Tetragonal Mg3LiHg2 from first principles

Mg3LiHg2 was built from Mg3AuAg2 (P4/mmm) by replacing Au by Li, then replacing Ag by Hg.

Method
The geometry is from r2SCAN (VASP, 520 eV cutoff) under symmetry constraints. Values from PBEsol (Quantum ESPRESSO), the machine-learned potential PET-OMat-S and OFR2 (VASP) follow a separate relaxation.

Computing times, on virtual CPUs of a shared AMD EPYC server
Method | k-points | One run
r2SCAN (VASP) | 11×11×4 | not given
r2SCAN (GPAW) | 11×11×4 | 1.8 min on 8 CPUs
PBEsol (Quantum ESPRESSO) | 11×11×4 | not given
r2SCAN+D3(BJ) (GPAW) | 11×11×4 | 5.3 min on 2 CPUs
OFR2 (VASP) | 11×11×4 | not given
HSE06 (VASP) | 10×10×4 | not given
MN12-SX (VASP) | 10×10×4 | not given
PET-OMat-S | n/a | under 1 s on 1 CPU
One run is the wall time to compute the 6-atom cell from scratch, at fixed geometry with those k-points, plus any analysis of its bands, orbitals and charges, which differs between methods. HSE06 (VASP) takes its exact exchange from every second k-point along each axis. MN12-SX (VASP) takes its exact exchange from every second k-point along each axis.

OFR2 is an orbital-free form of r2SCAN, made for metals, which takes the density's Laplacian in place of the kinetic energy density. The density of states is a broadened average over interpolated bands, and can be 20% or more from the value at the Fermi level itself.

Structure
data_Mg3LiHg2
_symmetry_space_group_name_H-M 'P4/mmm'
_symmetry_Int_Tables_number 123
_cell_length_a 3.526
_cell_length_b 3.526
_cell_length_c 9.675
_cell_angle_alpha 90
_cell_angle_beta 90
_cell_angle_gamma 90
loop_
_atom_site_label
_atom_site_fract_x
_atom_site_fract_y
_atom_site_fract_z
Mg1 0 0 0
Mg2 0 0 0.3317
Hg1 0.5 0.5 0.1757
Li1 0.5 0.5 0.5

Properties
Property | r2SCAN | PBEsol | PET-OMat-S | OFR2
Formation energy (eV/atom) | −0.213 | −0.258 | −0.199 | −0.199
Volume per atom (Å³) | 20.05 | 19.89 | 20.78 | 19.63
Bulk modulus (GPa) | n/a | n/a | 37 | n/a
Density of states at E_F (states/eV per atom) | 0.24 | 0.26 | n/a | 0.26

It has no band gap in r2SCAN. It has none in HSE06 or MN12-SX either.

Stability
At 0 K, PET-OMat-S finds no imaginary vibration in a supercell of 24 atoms.